Relaxed structures: BeGeAs2

In BeGeAs2, one Ge atom in 7 was replaced by Si, Sb or Bi. All runs used one cell of 28 atoms, in which the atoms and the lattice relaxed.

Si substituting for Ge in BeGeAs2 (R3m), 1 in 7, relaxed in PBE (GPAW):
{"group": "R3", "cell": {"a": 10.211, "c": 18.855}, "sites": [["As", "3a", 0, 0, 0.4008], ["As", "3a", 0, 0, 0.9167], ["As", "9b", 0.0473, 0.2381, 0.5882], ["As", "9b", 0.0487, 0.2379, 0.0672], ["As", "9b", 0.1425, 0.714, 0.922], ["As", "9b", 0.1472, 0.7128, 0.4019], ["Be", "3a", 0, 0, 0.2776], ["Be", "9b", 0.0476, 0.2375, 0.9432], ["Be", "9b", 0.1431, 0.7138, 0.2781], ["Ge", "9b", 0.048, 0.2391, 0.4599], ["Ge", "9b", 0.1434, 0.7157, 0.7937], ["Si", "3a", 0, 0, 0.7924]]}

Sb substituting for Ge in BeGeAs2 (R3m), 1 in 7, relaxed in PBE (GPAW):
{"group": "R3", "cell": {"a": 10.303, "c": 19.052}, "sites": [["As", "3a", 0, 0, 0.0687], ["As", "3a", 0, 0, 0.5992], ["As", "9b", 0.0478, 0.8099, 0.7455], ["As", "9b", 0.052, 0.7965, 0.2689], ["As", "9b", 0.1413, 0.4285, 0.5989], ["As", "9b", 0.1435, 0.4284, 0.0783], ["Be", "3a", 0, 0, 0.7227], ["Be", "9b", 0.0484, 0.8096, 0.3914], ["Be", "9b", 0.141, 0.4263, 0.721], ["Ge", "9b", 0.0451, 0.8105, 0.8737], ["Ge", "9b", 0.1431, 0.4325, 0.2063], ["Sb", "3a", 0, 0, 0.2068]]}

Bi substituting for Ge in BeGeAs2 (R3m), 1 in 7, relaxed in PBE (GPAW):
{"group": "R3", "cell": {"a": 10.321, "c": 19.12}, "sites": [["As", "3a", 0, 0, 0.4012], ["As", "3a", 0, 0, 0.9378], ["As", "9b", 0.0447, 0.2386, 0.068], ["As", "9b", 0.0491, 0.2383, 0.5882], ["As", "9b", 0.1248, 0.7207, 0.3965], ["As", "9b", 0.1436, 0.7149, 0.9198], ["Be", "3a", 0, 0, 0.2767], ["Be", "9b", 0.0479, 0.2405, 0.9464], ["Be", "9b", 0.1425, 0.7159, 0.2748], ["Bi", "3a", 0, 0, 0.7949], ["Ge", "9b", 0.0441, 0.2334, 0.4607], ["Ge", "9b", 0.1428, 0.7101, 0.792]]}
